Trigonal Dy4Ni9Si5 from first principles

The starting structure is that of Y4Rh9Si5 (R-3m), with Y replaced by Dy, and Rh replaced by Ni.

Method
VASP relaxed the atoms and the lattice in PBE, with PBE PAW potentials (Si, Ni_pv, Dy_3), a 520 eV cutoff, Gaussian smearing of 0.1 eV and 6×6×6 k-points along the computed cell's own vectors. The spins are collinear and spin–orbit coupling is left out, so no moment has an orbital part. An atom's moment is the part within a sphere round it, so the atoms' moments needn't add up to the cell's.

Computing times, on virtual CPUs of a shared server
Method | k-points | Work | Runs | Total CPU time
PBE (VASP) | 6×6×6 | 1 cell of 18 atoms, relaxed | 4 | 6.3 h
A total includes any relaxation, mostly from another method's geometry, and further runs for band edges, spin states, other properties or references, whose cells and meshes can differ.

The 4f electrons of Dy are frozen in the core, as in Dy³⁺, so no computed moment includes theirs. By Hund's rules the free ion has 10 μB, from spin and orbit together, and a crystal's field can lower that. The PBE formation energy is against the pure elements, each relaxed by the same method, and has no fitted corrections. In a test on known compounds, such values lay typically 0.05 eV per atom from measured enthalpies, and over 0.18 in one case of ten. It doesn't show whether the crystal is stable against other compounds.

Results
Property | Method and value
Net spin moment of the 18-atom cell, without the 4f electrons of Dy | PBE gives 0.00 μB
Formation energy | PBE gives −0.698 eV/atom
Volume | PBE gives 14.46 Å³ per atom

In PBE the state given has no atom with a moment of 0.1 μB or more, and no gap or one of under 0.1 eV. Its spins started with sizes of 1.5 μB on Ni. The crystal was first relaxed from a start with parallel spins, and two other patterns of signs were then tried at that geometry. Both ended with much the same moments as the first. An order that wasn't tried may lie lower. The relaxation kept the symmetry of the atoms and their starting spins. Any distortions of under 0.02 Å were then averaged out.

Structure
The crystal is trigonal (R-3m). Its 18-atom cell in POSCAR format:
Dy4Ni9Si5
1.0
2.5863 4.4796 0
-2.5863 4.4796 0
0 -2.9864 11.2324
Si Ni Dy
5 9 4
Direct
0.7215 0.7215 0.1646
0.5 0.5 0.5
0.6125 0.6125 0.8374
0.2785 0.2785 0.8354
0.3875 0.3875 0.1626
0.8921 0.3925 0.6771
0.6075 0.6075 0.3229
0.5 0 0
0.6075 0.1079 0.3229
0 0.5 0
0.3925 0.3925 0.6771
0.5 0.5 0
0.1079 0.6075 0.3229
0.3925 0.8921 0.6771
0.0506 0.0506 0.1518
0.1484 0.1484 0.4451
0.8516 0.8516 0.5549
0.9494 0.9494 0.8482

Spin moments in μB, without the 4f electrons of Dy, in the same order of atoms:
PBE: 0.00 0.00 0.00 0.00 0.00 0.00 0.00 0.00 0.00 0.00 0.00 0.00 0.00 0.00 0.00 0.00 0.00 0.00